Relaxed structures: PbO2

The outermost plane of O on both faces of a (110) film of PbO2 was replaced by S or Se. The film has 24 atoms in its cell. They relaxed, at the in-plane lattice that an earlier step gave it.

A (110) film of PbO2, about 9 Å thick, relaxed in PBEsol:
24
Lattice="5.0407 -0.0006 0 -0.667 7.9502 0 0 0 21.4092" pbc="T T F"
O 1.566 4.349 6.313
O 4.215 1.47 7.03
Pb 2.791 2.881 7.073
O 0.221 7.225 7.507
Pb 1.652 5.804 7.956
O 3.364 4.419 8.444
O 1.6 2.193 8.748
Pb 0.046 0.665 8.947
O 2.69 7.314 9.221
O 1.014 5.076 9.877
Pb 2.513 3.453 10.284
O 4.179 2.088 10.471
O 0.861 0.089 10.938
Pb 1.861 6.674 11.125
O 3.36 5.051 11.532
O 1.684 2.812 12.189
Pb -0.046 1.512 12.462
O 2.773 7.933 12.661
O 1.009 5.708 12.965
Pb 2.721 4.322 13.453
O 4.153 2.901 13.902
Pb 1.583 7.246 14.336
O 0.826 0.706 14.38
O 2.807 5.777 15.096

A (110) film of PbO2, about 9 Å thick, relaxed in r2SCAN:
24
Lattice="5.0407 -0.0006 0 -0.667 7.9502 0 0 0 21.4092" pbc="T T F"
O 1.517 4.332 6.332
O 4.184 1.473 7.052
Pb 2.754 2.868 7.054
O 0.247 7.248 7.523
Pb 1.649 5.808 7.96
O 3.335 4.407 8.424
O 1.586 2.19 8.753
Pb 0.037 0.67 8.955
O 2.723 7.289 9.237
O 1.023 5.085 9.881
Pb 2.51 3.452 10.277
O 4.157 2.076 10.473
O 0.883 0.101 10.936
Pb 1.863 6.675 11.133
O 3.35 5.042 11.529
O 1.65 2.838 12.172
Pb -0.038 1.508 12.454
O 2.787 7.937 12.657
O 1.038 5.719 12.985
Pb 2.724 4.319 13.449
O 4.126 2.878 13.887
O 0.856 0.704 14.358
Pb 1.62 7.259 14.356
O 2.856 5.795 15.078

A (110) film of PbO2, about 9 Å thick, with S for the outermost O, relaxed in PBEsol:
24
Lattice="5.0407 -0.0006 0 -0.667 7.9502 0 0 0 21.7829" pbc="T T F"
S 1.356 4.393 6.004
O 4.228 1.428 7.246
Pb 2.751 2.781 7.202
O 0.215 7.281 7.714
Pb 1.66 5.869 8.162
O 3.303 4.386 8.532
O 1.615 2.175 8.935
Pb 0.031 0.673 9.154
O 2.696 7.295 9.46
O 1.016 5.086 10.062
Pb 2.532 3.468 10.425
O 4.195 2.105 10.644
O 0.846 0.071 11.139
Pb 1.841 6.659 11.358
O 3.357 5.041 11.721
O 1.678 2.832 12.323
Pb -0.031 1.504 12.629
O 3.425 0.002 12.848
O 1.071 5.741 13.251
Pb 2.713 4.258 13.621
O 4.158 2.846 14.068
O 0.812 0.749 14.537
Pb 1.622 7.346 14.581
S 3.017 5.733 15.778

A (110) film of PbO2, about 9 Å thick, with S for the outermost O, relaxed in r2SCAN:
24
Lattice="5.0407 -0.0006 0 -0.667 7.9502 0 0 0 21.7829" pbc="T T F"
S 1.321 4.383 6.005
Pb 2.721 2.768 7.188
O 4.194 1.421 7.272
O 0.248 7.305 7.733
Pb 1.67 5.877 8.163
O 3.28 4.375 8.517
O 1.596 2.182 8.937
Pb 0.027 0.678 9.161
O 2.733 7.271 9.476
O 1.028 5.099 10.061
Pb 2.529 3.468 10.419
O 4.167 2.088 10.646
O 0.873 0.088 11.136
Pb 1.845 6.658 11.364
O 3.346 5.028 11.722
O 1.641 2.856 12.307
Pb -0.028 1.5 12.622
O 2.777 7.945 12.846
O 1.094 5.752 13.265
Pb 2.703 4.25 13.619
O 4.125 2.822 14.05
O 0.846 0.755 14.511
Pb 1.652 7.359 14.595
S 3.053 5.744 15.777

A (110) film of PbO2, about 9 Å thick, with Se for the outermost O, relaxed in PBEsol:
24
Lattice="5.0407 -0.0006 0 -0.667 7.9502 0 0 0 21.7829" pbc="T T F"
Se 1.28 4.411 5.876
Pb 2.734 2.75 7.186
O 4.234 1.419 7.252
O 0.213 7.293 7.718
Pb 1.664 5.886 8.168
O 3.286 4.376 8.502
O 1.621 2.165 8.936
Pb 0.026 0.675 9.159
O 2.697 7.292 9.475
O 1.018 5.089 10.062
Pb 2.538 3.473 10.412
O 4.2 2.112 10.64
O 0.84 0.065 11.143
Pb 1.836 6.654 11.371
O 3.356 5.038 11.721
O 1.677 2.835 12.308
Pb -0.026 1.502 12.624
O 3.42 0.011 12.847
O 1.087 5.751 13.281
Pb 2.709 4.241 13.615
O 4.161 2.834 14.065
O 0.806 0.758 14.531
Pb 1.639 7.377 14.597
Se 3.093 5.716 15.907

A (110) film of PbO2, about 9 Å thick, with Se for the outermost O, relaxed in r2SCAN:
24
Lattice="5.0407 -0.0006 0 -0.667 7.9502 0 0 0 21.7829" pbc="T T F"
Se 1.263 4.408 5.87
Pb 2.706 2.737 7.174
O 4.198 1.41 7.279
O 0.249 7.318 7.737
Pb 1.679 5.895 8.167
O 3.266 4.364 8.49
O 1.598 2.177 8.938
Pb 0.024 0.679 9.166
O 2.735 7.266 9.49
O 1.03 5.102 10.059
Pb 2.535 3.473 10.407
O 4.17 2.092 10.644
O 0.871 0.084 11.139
Pb 1.839 6.653 11.376
O 3.343 5.025 11.724
O 1.638 2.86 12.293
Pb -0.024 1.498 12.617
O 3.442 0 12.845
O 1.108 5.763 13.292
Pb 2.695 4.232 13.616
O 4.125 2.809 14.045
O 0.843 0.767 14.504
Pb 1.667 7.39 14.609
Se 3.111 5.718 15.913
